Relaxed structures: Mn6GaBi

In Mn6GaBi, every Mn atom was replaced by Cr or Fe. Each began in the structure of Mn6GaBi, and the atoms and the lattice relaxed within its symmetry.

Fe6GaBi (P-6m2), spin-polarized, relaxed in PBE (Quantum ESPRESSO):
{"group": "P-6m2", "cell": {"a": 5.452, "c": 4.295}, "sites": [["Bi", "1c", "1/3", "2/3", 0], ["Fe", "3j", 0.3521, 0.1761, 0], ["Fe", "3k", 0.5192, 0.0384, 0.5], ["Ga", "1b", 0, 0, 0.5]]}
